Relaxed structures: KAg3ZrSe4

A uniaxial stress strained KAg3ZrSe4 along [110]. Positive strain is tensile. Indices refer to the conventional cell of the ordered crystal (P-43m). The atoms and the rest of the lattice relaxed, so that the only stress is the imposed one.

KAg3ZrSe4 (P-43m), relaxed in AM05 (VASP):
{"group": "P-43m", "cell": {"a": 6.425}, "sites": [["Ag", "3c", 0, 0.5, 0.5], ["K", "1a", 0, 0, 0], ["Se", "4e", 0.2738, 0.2738, 0.2738], ["Zr", "1b", 0.5, 0.5, 0.5]]}

KAg3ZrSe4 (P-43m), relaxed in HISS (our DFT code):
{"group": "P-43m", "cell": {"a": 6.518}, "sites": [["Ag", "3c", 0, 0.5, 0.5], ["K", "1a", 0, 0, 0], ["Se", "4e", 0.2769, 0.2769, 0.2769], ["Zr", "1b", 0.5, 0.5, 0.5]]}

KAg3ZrSe4 (P-43m), relaxed in LDA (CP2K):
{"group": "P-43m", "cell": {"a": 6.308}, "sites": [["Ag", "3c", 0, 0.5, 0.5], ["K", "1a", 0, 0, 0], ["Se", "4e", 0.2708, 0.2708, 0.2708], ["Zr", "1b", 0.5, 0.5, 0.5]]}

KAg3ZrSe4 (P-43m), -0.8% uniaxial strain along [110], relaxed in HSE06 (our DFT code):
{"group": "Cmm2", "cell": {"a": 9.151, "b": 9.281, "c": 6.528}, "sites": [["Ag", "2b", 0, 0.5, 0.998], ["Ag", "4c", 0.25, 0.25, 0.5008], ["K", "2a", 0, 0, 0.0073], ["Se", "4d", 0.2256, 0.5, 0.7222], ["Se", "4e", 0, 0.278, 0.2748], ["Zr", "2b", 0, 0.5, 0.4989]]}

KAg3ZrSe4 (P-43m), -0.8% uniaxial strain along [110], relaxed in PBEsol (our DFT code):
{"group": "Cmm2", "cell": {"a": 8.958, "b": 9.1, "c": 6.385}, "sites": [["Ag", "2b", 0, 0.5, 0.9976], ["Ag", "4c", 0.25, 0.25, 0.5007], ["K", "2a", 0, 0, 0.0091], ["Se", "4d", 0.2299, 0.5, 0.7258], ["Se", "4e", 0, 0.2747, 0.2706], ["Zr", "2b", 0, 0.5, 0.499]]}

KAg3ZrSe4 (P-43m), -0.8% uniaxial strain along [110], relaxed in r2SCAN (our DFT code):
{"group": "Cmm2", "cell": {"a": 9.102, "b": 9.246, "c": 6.489}, "sites": [["Ag", "2b", 0, 0.5, 0.9976], ["Ag", "4c", 0.25, 0.25, 0.501], ["K", "2a", 0, 0, 0.0087], ["Se", "4d", 0.2277, 0.5, 0.7237], ["Se", "4e", 0, 0.2767, 0.2728], ["Zr", "2b", 0, 0.5, 0.4989]]}

KAg3ZrSe4 (P-43m), -0.8% uniaxial strain along [110], relaxed in AM05 (VASP):
{"group": "Cmm2", "cell": {"a": 9.013, "b": 9.148, "c": 6.427}, "sites": [["Ag", "2b", 0, 0.5, 0.9978], ["Ag", "4c", 0.25, 0.25, 0.5005], ["K", "2a", 0, 0, 0.0084], ["Se", "4d", 0.2284, 0.5, 0.7246], ["Se", "4e", 0, 0.2758, 0.2722], ["Zr", "2b", 0, 0.5, 0.4991]]}

KAg3ZrSe4 (P-43m), -0.8% uniaxial strain along [110], relaxed in HISS (our DFT code):
{"group": "Cmm2", "cell": {"a": 9.145, "b": 9.274, "c": 6.523}, "sites": [["Ag", "2b", 0, 0.5, 0.9981], ["Ag", "4c", 0.25, 0.25, 0.5009], ["K", "2a", 0, 0, 0.0071], ["Se", "4d", 0.225, 0.5, 0.7217], ["Se", "4e", 0, 0.2785, 0.2754], ["Zr", "2b", 0, 0.5, 0.4989]]}

KAg3ZrSe4 (P-43m), -0.8% uniaxial strain along [110], relaxed in LDA (CP2K):
{"group": "Cmm2", "cell": {"a": 8.85, "b": 8.995, "c": 6.306}, "sites": [["Ag", "2b", 0, 0.5, 0.9975], ["Ag", "4c", 0.25, 0.25, 0.5007], ["K", "2a", 0, 0, 0.0096], ["Se", "4d", 0.2318, 0.5, 0.7274], ["Se", "4e", 0, 0.2733, 0.2688], ["Zr", "2b", 0, 0.5, 0.4991]]}

KAg3ZrSe4 (P-43m), +0.8% uniaxial strain along [110], relaxed in HSE06 (our DFT code):
{"group": "Cmm2", "cell": {"a": 9.168, "b": 9.298, "c": 6.517}, "sites": [["Ag", "2b", 0, 0.5, 0.9981], ["Ag", "4c", 0.25, 0.25, 0.5008], ["K", "2a", 0, 0, 0.0074], ["Se", "4d", 0.2254, 0.5, 0.7222], ["Se", "4e", 0, 0.2782, 0.2748], ["Zr", "2b", 0, 0.5, 0.499]]}

KAg3ZrSe4 (P-43m), +0.8% uniaxial strain along [110], relaxed in PBEsol (our DFT code):
{"group": "Cmm2", "cell": {"a": 8.96, "b": 9.103, "c": 6.384}, "sites": [["Ag", "2b", 0, 0.5, 0.9976], ["Ag", "4c", 0.25, 0.25, 0.5007], ["K", "2a", 0, 0, 0.0092], ["Se", "4d", 0.2299, 0.5, 0.7258], ["Se", "4e", 0, 0.2747, 0.2706], ["Zr", "2b", 0, 0.5, 0.499]]}

KAg3ZrSe4 (P-43m), +0.8% uniaxial strain along [110], relaxed in r2SCAN (our DFT code):
{"group": "Cmm2", "cell": {"a": 9.106, "b": 9.249, "c": 6.486}, "sites": [["Ag", "2b", 0, 0.5, 0.9977], ["Ag", "4c", 0.25, 0.25, 0.5009], ["K", "2a", 0, 0, 0.0086], ["Se", "4d", 0.2276, 0.5, 0.7237], ["Se", "4e", 0, 0.2767, 0.2728], ["Zr", "2b", 0, 0.5, 0.4989]]}

KAg3ZrSe4 (P-43m), +0.8% uniaxial strain along [110], relaxed in AM05 (VASP):
{"group": "Cmm2", "cell": {"a": 9.023, "b": 9.159, "c": 6.42}, "sites": [["Ag", "2b", 0, 0.5, 0.9978], ["Ag", "4c", 0.25, 0.25, 0.5005], ["K", "2a", 0, 0, 0.0085], ["Se", "4d", 0.2283, 0.5, 0.7246], ["Se", "4e", 0, 0.2759, 0.2722], ["Zr", "2b", 0, 0.5, 0.4991]]}

KAg3ZrSe4 (P-43m), +0.8% uniaxial strain along [110], relaxed in HISS (our DFT code):
{"group": "Cmm2", "cell": {"a": 9.162, "b": 9.292, "c": 6.512}, "sites": [["Ag", "2b", 0, 0.5, 0.9981], ["Ag", "4c", 0.25, 0.25, 0.5009], ["K", "2a", 0, 0, 0.0072], ["Se", "4d", 0.2248, 0.5, 0.7217], ["Se", "4e", 0, 0.2787, 0.2754], ["Zr", "2b", 0, 0.5, 0.4989]]}

KAg3ZrSe4 (P-43m), +0.8% uniaxial strain along [110], relaxed in LDA (CP2K):
{"group": "Cmm2", "cell": {"a": 8.844, "b": 8.993, "c": 6.308}, "sites": [["Ag", "2b", 0, 0.5, 0.9974], ["Ag", "4c", 0.25, 0.25, 0.5008], ["K", "2a", 0, 0, 0.0099], ["Se", "4d", 0.2319, 0.5, 0.7273], ["Se", "4e", 0, 0.2733, 0.2688], ["Zr", "2b", 0, 0.5, 0.499]]}

KAg3ZrSe4 (P-43m), +1.6% uniaxial strain along [110], relaxed in HSE06 (our DFT code):
{"group": "Cmm2", "cell": {"a": 9.11, "b": 9.372, "c": 6.51}, "sites": [["Ag", "2b", 0, 0.5, 0.9961], ["Ag", "4c", 0.25, 0.25, 0.5015], ["K", "2a", 0, 0, 0.0148], ["Se", "4d", 0.2273, 0.5, 0.7208], ["Se", "4e", 0, 0.2801, 0.2733], ["Zr", "2b", 0, 0.5, 0.4979]]}

KAg3ZrSe4 (P-43m), +1.6% uniaxial strain along [110], relaxed in PBEsol (our DFT code):
{"group": "Cmm2", "cell": {"a": 8.888, "b": 9.175, "c": 6.379}, "sites": [["Ag", "2b", 0, 0.5, 0.9952], ["Ag", "4c", 0.25, 0.25, 0.5013], ["K", "2a", 0, 0, 0.0185], ["Se", "4d", 0.2323, 0.5, 0.7241], ["Se", "4e", 0, 0.277, 0.2687], ["Zr", "2b", 0, 0.5, 0.498]]}

KAg3ZrSe4 (P-43m), +1.6% uniaxial strain along [110], relaxed in r2SCAN (our DFT code):
{"group": "Cmm2", "cell": {"a": 9.034, "b": 9.322, "c": 6.481}, "sites": [["Ag", "2b", 0, 0.5, 0.9953], ["Ag", "4c", 0.25, 0.25, 0.5019], ["K", "2a", 0, 0, 0.0173], ["Se", "4d", 0.2299, 0.5, 0.7221], ["Se", "4e", 0, 0.2788, 0.2709], ["Zr", "2b", 0, 0.5, 0.4977]]}

KAg3ZrSe4 (P-43m), +1.6% uniaxial strain along [110], relaxed in AM05 (VASP):
{"group": "Cmm2", "cell": {"a": 8.96, "b": 9.231, "c": 6.414}, "sites": [["Ag", "2b", 0, 0.5, 0.9957], ["Ag", "4c", 0.25, 0.25, 0.5009], ["K", "2a", 0, 0, 0.0169], ["Se", "4d", 0.2304, 0.5, 0.7232], ["Se", "4e", 0, 0.278, 0.2705], ["Zr", "2b", 0, 0.5, 0.4982]]}

KAg3ZrSe4 (P-43m), +1.6% uniaxial strain along [110], relaxed in HISS (our DFT code):
{"group": "Cmm2", "cell": {"a": 9.105, "b": 9.366, "c": 6.505}, "sites": [["Ag", "2b", 0, 0.5, 0.9962], ["Ag", "4c", 0.25, 0.25, 0.5017], ["K", "2a", 0, 0, 0.0144], ["Se", "4d", 0.2266, 0.5, 0.7202], ["Se", "4e", 0, 0.2806, 0.2739], ["Zr", "2b", 0, 0.5, 0.4978]]}

KAg3ZrSe4 (P-43m), +1.6% uniaxial strain along [110], relaxed in LDA (CP2K):
{"group": "Cmm2", "cell": {"a": 8.765, "b": 9.064, "c": 6.306}, "sites": [["Ag", "2b", 0, 0.5, 0.9948], ["Ag", "4c", 0.25, 0.25, 0.5016], ["K", "2a", 0, 0, 0.0198], ["Se", "4d", 0.2346, 0.5, 0.7255], ["Se", "4e", 0, 0.2757, 0.2667], ["Zr", "2b", 0, 0.5, 0.498]]}

KAg3ZrSe4 (P-43m), +1.6% uniaxial strain along [110], other dimensions held, relaxed in HSE06 (our DFT code):
{"group": "Cmm2", "cell": {"a": 9.224, "b": 9.372, "c": 6.523}, "sites": [["Ag", "2b", 0, 0.5, 0.9979], ["Ag", "4c", 0.25, 0.25, 0.5007], ["K", "2a", 0, 0, 0.0082], ["Se", "4d", 0.2246, 0.5, 0.7214], ["Se", "4e", 0, 0.2794, 0.2754], ["Zr", "2b", 0, 0.5, 0.4989]]}

KAg3ZrSe4 (P-43m), +1.6% uniaxial strain along [110], other dimensions held, relaxed in PBEsol (our DFT code):
{"group": "Cmm2", "cell": {"a": 9.03, "b": 9.175, "c": 6.385}, "sites": [["Ag", "2b", 0, 0.5, 0.9977], ["Ag", "4c", 0.25, 0.25, 0.5005], ["K", "2a", 0, 0, 0.0091], ["Se", "4d", 0.2287, 0.5, 0.7252], ["Se", "4e", 0, 0.2757, 0.2714], ["Zr", "2b", 0, 0.5, 0.499]]}

KAg3ZrSe4 (P-43m), +1.6% uniaxial strain along [110], other dimensions held, relaxed in r2SCAN (our DFT code):
{"group": "Cmm2", "cell": {"a": 9.175, "b": 9.322, "c": 6.488}, "sites": [["Ag", "2b", 0, 0.5, 0.9977], ["Ag", "4c", 0.25, 0.25, 0.5009], ["K", "2a", 0, 0, 0.0087], ["Se", "4d", 0.2266, 0.5, 0.723], ["Se", "4e", 0, 0.2777, 0.2734], ["Zr", "2b", 0, 0.5, 0.4988]]}

KAg3ZrSe4 (P-43m), +1.6% uniaxial strain along [110], other dimensions held, relaxed in AM05 (VASP):
{"group": "Cmm2", "cell": {"a": 9.086, "b": 9.231, "c": 6.425}, "sites": [["Ag", "2b", 0, 0.5, 0.9978], ["Ag", "4c", 0.25, 0.25, 0.5004], ["K", "2a", 0, 0, 0.009], ["Se", "4d", 0.2273, 0.5, 0.724], ["Se", "4e", 0, 0.277, 0.2728], ["Zr", "2b", 0, 0.5, 0.4991]]}

KAg3ZrSe4 (P-43m), +1.6% uniaxial strain along [110], other dimensions held, relaxed in HISS (our DFT code):
{"group": "Cmm2", "cell": {"a": 9.219, "b": 9.366, "c": 6.519}, "sites": [["Ag", "2b", 0, 0.5, 0.998], ["Ag", "4c", 0.25, 0.25, 0.5008], ["K", "2a", 0, 0, 0.008], ["Se", "4d", 0.224, 0.5, 0.7208], ["Se", "4e", 0, 0.2799, 0.2759], ["Zr", "2b", 0, 0.5, 0.4988]]}

KAg3ZrSe4 (P-43m), +1.6% uniaxial strain along [110], other dimensions held, relaxed in LDA (CP2K):
{"group": "Cmm2", "cell": {"a": 8.921, "b": 9.064, "c": 6.308}, "sites": [["Ag", "2b", 0, 0.5, 0.9976], ["Ag", "4c", 0.25, 0.25, 0.5006], ["K", "2a", 0, 0, 0.0093], ["Se", "4d", 0.2306, 0.5, 0.7268], ["Se", "4e", 0, 0.2741, 0.2696], ["Zr", "2b", 0, 0.5, 0.499]]}
